Relaxed structures: HfZr3O

In HfZr3O, every O atom was replaced by C or N. Each began in the structure of HfZr3O, and the atoms and the lattice relaxed within its symmetry.

HfZr3O (Pm-3m), relaxed in LDA (GPAW):
{"group": "Pm-3m", "cell": {"a": 4.436}, "sites": [["Hf", "1a", 0, 0, 0], ["O", "1b", 0.5, 0.5, 0.5], ["Zr", "3c", 0, 0.5, 0.5]]}

HfZr3O (Pm-3m), relaxed in rSCAN (VASP):
{"group": "Pm-3m", "cell": {"a": 4.527}, "sites": [["Hf", "1a", 0, 0, 0], ["O", "1b", 0.5, 0.5, 0.5], ["Zr", "3c", 0, 0.5, 0.5]]}

HfZr3O (Pm-3m), relaxed in TM (VASP):
{"group": "Pm-3m", "cell": {"a": 4.52}, "sites": [["Hf", "1a", 0, 0, 0], ["O", "1b", 0.5, 0.5, 0.5], ["Zr", "3c", 0, 0.5, 0.5]]}

HfZr3C (Pm-3m), relaxed in PBEsol (VASP):
{"group": "Pm-3m", "cell": {"a": 4.565}, "sites": [["C", "1b", 0.5, 0.5, 0.5], ["Hf", "1a", 0, 0, 0], ["Zr", "3c", 0, 0.5, 0.5]]}

HfZr3C (Pm-3m), relaxed in LDA (GPAW):
{"group": "Pm-3m", "cell": {"a": 4.521}, "sites": [["C", "1b", 0.5, 0.5, 0.5], ["Hf", "1a", 0, 0, 0], ["Zr", "3c", 0, 0.5, 0.5]]}

HfZr3C (Pm-3m), relaxed in TM (VASP):
{"group": "Pm-3m", "cell": {"a": 4.591}, "sites": [["C", "1b", 0.5, 0.5, 0.5], ["Hf", "1a", 0, 0, 0], ["Zr", "3c", 0, 0.5, 0.5]]}

HfZr3N (Pm-3m), relaxed in LDA (GPAW):
{"group": "Pm-3m", "cell": {"a": 4.455}, "sites": [["Hf", "1a", 0, 0, 0], ["N", "1b", 0.5, 0.5, 0.5], ["Zr", "3c", 0, 0.5, 0.5]]}

HfZr3N (Pm-3m), relaxed in rSCAN (VASP):
{"group": "Pm-3m", "cell": {"a": 4.544}, "sites": [["Hf", "1a", 0, 0, 0], ["N", "1b", 0.5, 0.5, 0.5], ["Zr", "3c", 0, 0.5, 0.5]]}

HfZr3N (Pm-3m), relaxed in TM (VASP):
{"group": "Pm-3m", "cell": {"a": 4.533}, "sites": [["Hf", "1a", 0, 0, 0], ["N", "1b", 0.5, 0.5, 0.5], ["Zr", "3c", 0, 0.5, 0.5]]}

HfZr3C (Pm-3m), held on the lattice of HfZr3O, relaxed in r2SCAN (VASP):
{"group": "Pm-3m", "cell": {"a": 4.534}, "sites": [["C", "1b", 0.5, 0.5, 0.5], ["Hf", "1a", 0, 0, 0], ["Zr", "3c", 0, 0.5, 0.5]]}

HfZr3C (Pm-3m), held on the lattice of HfZr3O, relaxed in PBEsol (VASP):
{"group": "Pm-3m", "cell": {"a": 4.486}, "sites": [["C", "1b", 0.5, 0.5, 0.5], ["Hf", "1a", 0, 0, 0], ["Zr", "3c", 0, 0.5, 0.5]]}

HfZr3C (Pm-3m), held on the lattice of HfZr3O, relaxed in LDA (GPAW):
{"group": "Pm-3m", "cell": {"a": 4.436}, "sites": [["C", "1b", 0.5, 0.5, 0.5], ["Hf", "1a", 0, 0, 0], ["Zr", "3c", 0, 0.5, 0.5]]}

HfZr3C (Pm-3m), held on the lattice of HfZr3O, relaxed in TM (VASP):
{"group": "Pm-3m", "cell": {"a": 4.52}, "sites": [["C", "1b", 0.5, 0.5, 0.5], ["Hf", "1a", 0, 0, 0], ["Zr", "3c", 0, 0.5, 0.5]]}
